Relaxed structures: SrHOBr

In SrHOBr, one O atom in 8 was replaced by N, F or S. All runs used one cell of 32 atoms, in which the atoms and the lattice relaxed.

SrHOBr (C2/m), relaxed in PBEsol:
{"group": "C2/m", "cell": {"a": 10.97, "b": 4.246, "c": 7.252, "beta": 107.49}, "sites": [["Br", "4i", 0.1061, 0, 0.8196], ["H", "4i", 0.0569, 0.5, 0.3737], ["O", "4i", 0.1494, 0.5, 0.399], ["Sr", "4i", 0.2017, 0, 0.2729]]}

N substituting for O in SrHOBr (C2/m), 1 in 8, spin-polarized, relaxed in PBEsol:
32
Lattice="-2.0683 4.2901 6.8963 -2.0683 -4.2901 6.8963 10.8942 0 0.0721" pbc="T T T"
Br 9.33 0 1.325
Sr 1.528 0 1.905
H 5.242 0 2.734
O 6.21 0 2.856
N 2.692 0 4.115
O 8.023 -2.139 4.209
O 8.023 2.139 4.209
H 8.988 -2.132 4.351
H 8.988 2.132 4.351
H 3.638 0 4.544
Sr 1.777 -2.218 4.979
Sr 1.777 2.218 4.979
Sr 7.198 0 5.088
Br -0.466 0 5.588
Br 4.933 -2.187 5.751
Br 4.933 2.187 5.751
Br 1.822 -2.183 8.131
Br 1.822 2.183 8.131
Br 7.278 0 8.215
Sr -0.421 0 8.72
Sr 4.962 -2.155 8.864
Sr 4.962 2.155 8.864
H -2.254 -2.056 9.488
H -2.254 2.056 9.488
O -1.291 -2.103 9.64
H 3.189 0 9.556
O -1.291 2.103 9.64
O 4.15 0 9.726
O 0.573 0 10.962
H 1.531 0 11.148
Sr 5.141 0 11.973
Br -2.609 0 12.557

N substituting for O in SrHOBr (C2/m), 1 in 8, spin-polarized, relaxed in r2SCAN:
32
Lattice="-2.0682 4.3399 6.9526 -2.0682 -4.3399 6.9526 11.0242 0 0.1118" pbc="T T T"
Br 9.441 0 1.379
Sr 1.549 0 1.928
H 5.342 0 2.809
O 6.3 0 2.908
N 2.753 0 4.162
O 8.128 -2.165 4.265
O 8.128 2.165 4.265
H 9.085 -2.157 4.375
H 9.085 2.157 4.375
H 3.721 0 4.496
Sr 1.823 -2.239 5.04
Sr 1.823 2.239 5.04
Sr 7.315 0 5.157
Br -0.46 0 5.647
Br 5.019 -2.214 5.814
Br 5.019 2.214 5.814
Br 1.863 -2.198 8.219
Br 1.863 2.198 8.219
Br 7.382 0 8.319
Sr -0.42 0 8.811
Sr 5.04 -2.178 8.962
Sr 5.04 2.178 8.962
H -2.223 -2.103 9.619
H -2.223 2.103 9.619
O -1.268 -2.136 9.739
H 3.286 0 9.704
O -1.268 2.136 9.739
O 4.24 0 9.837
O 0.599 0 11.069
H 1.551 0 11.217
Sr 5.257 0 12.1
Br -2.589 0 12.663

N substituting for O in SrHOBr (C2/m), 1 in 8, spin-polarized, relaxed in HSE06:
32
Lattice="-2.137 4.3383 7.0136 -2.137 -4.3383 7.0136 11.1653 0 0.0462" pbc="T T T"
Br 9.585 0 1.31
Sr 1.597 0 1.935
H 5.454 0 2.728
O 6.407 0 2.854
N 2.712 0 4.223
O 8.167 -2.162 4.271
O 8.167 2.162 4.271
H 9.119 -2.152 4.403
H 9.119 2.152 4.403
H 3.671 0 4.581
Sr 1.766 -2.24 5.063
Sr 7.332 0 5.142
Sr 1.766 2.24 5.063
Br -0.522 0 5.714
Br 5.037 -2.216 5.846
Br 5.037 2.216 5.846
Br 1.854 -2.195 8.243
Br 1.854 2.195 8.243
Br 7.449 0 8.308
Sr -0.438 0 8.879
Sr 5.097 -2.176 8.994
Sr 5.097 2.176 8.994
H -2.253 -2.104 9.641
H -2.253 2.104 9.641
H 3.331 0 9.705
O -1.304 -2.136 9.786
O -1.304 2.136 9.786
O 4.281 0 9.851
O 0.496 0 11.174
H 1.443 0 11.338
Sr 5.214 0 12.149
Br -2.719 0 12.789

F substituting for O in SrHOBr (C2/m), 1 in 8, relaxed in PBEsol:
32
Lattice="-2.1669 4.2977 7.0157 -2.251 -4.3013 6.9911 11.0427 0.1082 -0.1085" pbc="T T T"
Br 9.468 0.143 1.118
Sr 1.549 -0.004 1.749
H 5.373 0.173 2.553
O 6.341 0.14 2.688
O 7.958 -2.036 4.148
O 8.022 2.291 4.12
F 2.741 -0.052 4.223
H 8.922 -2.083 4.305
H 8.987 2.313 4.272
H 3.614 -0.441 4.596
Sr 7.217 0.15 4.979
Sr 1.473 -2.269 5.134
Sr 1.738 2.224 5.151
Br 4.71 -1.878 5.566
Br -0.575 0.056 5.728
Br 4.865 2.272 5.689
Br 7.275 0.103 8.149
Br 1.651 -2.172 8.237
Br 1.707 2.195 8.271
Sr 4.906 -2.012 8.823
Sr 4.966 2.283 8.847
Sr -0.628 -0.001 8.925
H 3.123 0.187 9.481
O 4.082 0.133 9.667
H -2.342 2.254 9.667
H -2.323 -2.236 9.769
O -1.346 -2.223 9.845
O -1.373 2.216 9.819
O 0.248 0.02 11.228
H 1.22 0.026 11.35
Sr 4.908 0.115 11.962
Br -2.906 -0.063 12.665

F substituting for O in SrHOBr (C2/m), 1 in 8, relaxed in HSE06:
32
Lattice="-2.2236 4.351 7.13 -2.3089 -4.3573 7.1069 11.305 0.1085 -0.1179" pbc="T T T"
Br 9.696 0.144 1.097
Sr 1.586 -0.004 1.774
H 5.579 0.168 2.559
O 6.53 0.138 2.701
O 8.101 -2.065 4.214
O 8.165 2.316 4.194
F 2.819 -0.058 4.305
H 9.114 2.335 4.348
H 9.049 -2.11 4.371
H 3.658 -0.419 4.659
Sr 7.354 0.145 5.039
Sr 1.473 -2.311 5.227
Sr 1.752 2.265 5.246
Br 4.811 -1.908 5.672
Br -0.577 0.049 5.829
Br 4.958 2.299 5.784
Br 7.459 0.105 8.252
Br 1.671 -2.209 8.359
Br 1.731 2.239 8.395
Sr 5.05 -2.042 8.964
Sr 5.104 2.306 8.984
Sr -0.634 -0.005 9.086
H 3.272 0.17 9.613
O 4.216 0.13 9.794
H -2.331 2.281 9.85
H -2.309 -2.271 9.962
O -1.346 -2.265 10.017
O -1.376 2.25 9.983
O 0.202 0.019 11.428
H 1.16 0.041 11.536
Sr 4.984 0.114 12.135
Br -2.994 -0.06 12.887

S substituting for O in SrHOBr (C2/m), 1 in 8, relaxed in PBEsol:
32
Lattice="-2.0481 4.2854 7.0673 -2.0481 -4.2854 7.0673 10.8917 0 0.1013" pbc="T T T"
Br 9.36 0 1.356
Sr 1.543 0 1.729
O 6.226 0 2.982
H 5.241 0 3.053
S 3.203 0 4.044
O 7.99 -2.135 4.33
O 7.99 2.135 4.33
H 8.956 -2.119 4.467
H 8.956 2.119 4.467
Sr 1.711 -2.236 5.081
Sr 1.711 2.236 5.081
H 3.898 0 5.209
Sr 7.169 0 5.243
Br -0.518 0 5.727
Br 4.959 -2.276 6.049
Br 4.959 2.276 6.049
Br 1.799 -2.098 8.165
Br 1.799 2.098 8.165
Br 7.29 0 8.434
Sr -0.435 0 8.932
Sr 4.957 -2.167 9.145
Sr 4.957 2.167 9.145
H -2.194 -2.179 9.711
H -2.194 2.179 9.711
H 3.18 0 9.802
O -1.227 -2.172 9.852
O -1.227 2.172 9.852
O 4.134 0 10.01
O 0.54 0 11.209
H 1.499 0 11.397
Sr 5.121 0 12.269
Br -2.623 0 12.776

S substituting for O in SrHOBr (C2/m), 1 in 8, relaxed in r2SCAN:
32
Lattice="-2.0526 4.3432 7.1177 -2.0526 -4.3432 7.1177 11.039 0 0.1378" pbc="T T T"
Br 9.494 0 1.41
Sr 1.556 0 1.77
O 6.332 0 3.011
H 5.362 0 3.067
S 3.236 0 4.122
O 8.109 -2.16 4.376
O 8.109 2.16 4.376
H 9.067 -2.135 4.477
H 9.067 2.135 4.477
Sr 1.747 -2.275 5.139
Sr 1.747 2.275 5.139
H 3.892 0 5.287
Sr 7.282 0 5.295
Br -0.51 0 5.77
Br 5.068 -2.32 6.097
Br 5.068 2.32 6.097
Br 1.847 -2.128 8.25
Br 1.847 2.128 8.25
Br 7.414 0 8.527
Sr -0.421 0 9.006
Sr 5.052 -2.194 9.223
Sr 5.052 2.194 9.223
H -2.166 -2.2 9.822
H -2.166 2.2 9.822
O -1.209 -2.196 9.939
H 3.294 0 9.94
O -1.209 2.196 9.939
O 4.245 0 10.098
O 0.57 0 11.303
H 1.521 0 11.46
Sr 5.255 0 12.376
Br -2.612 0 12.879

S substituting for O in SrHOBr (C2/m), 1 in 8, relaxed in HSE06:
32
Lattice="-2.0907 4.3373 7.1664 -2.0907 -4.3373 7.1664 11.1743 0 0.1189" pbc="T T T"
Br 9.636 0 1.392
Sr 1.607 0 1.767
H 5.453 0 3.049
O 6.42 0 3.013
S 3.249 0 4.165
O 8.169 -2.156 4.412
O 8.169 2.156 4.412
H 9.122 -2.131 4.53
H 9.122 2.131 4.53
Sr 1.711 -2.264 5.152
Sr 1.711 2.264 5.152
H 3.912 0 5.325
Sr 7.326 0 5.32
Br -0.538 0 5.821
Br 5.128 -2.307 6.162
Br 5.128 2.307 6.162
Br 1.852 -2.13 8.267
Br 1.852 2.13 8.267
Br 7.515 0 8.553
Sr -0.41 0 9.064
Sr 5.138 -2.194 9.284
Sr 5.138 2.194 9.284
H -2.165 -2.203 9.842
H -2.165 2.203 9.842
O -1.212 -2.197 9.978
H 3.371 0 9.976
O -1.212 2.197 9.978
O 4.317 0 10.139
O 0.51 0 11.397
H 1.457 0 11.56
Sr 5.265 0 12.451
Br -2.688 0 12.978
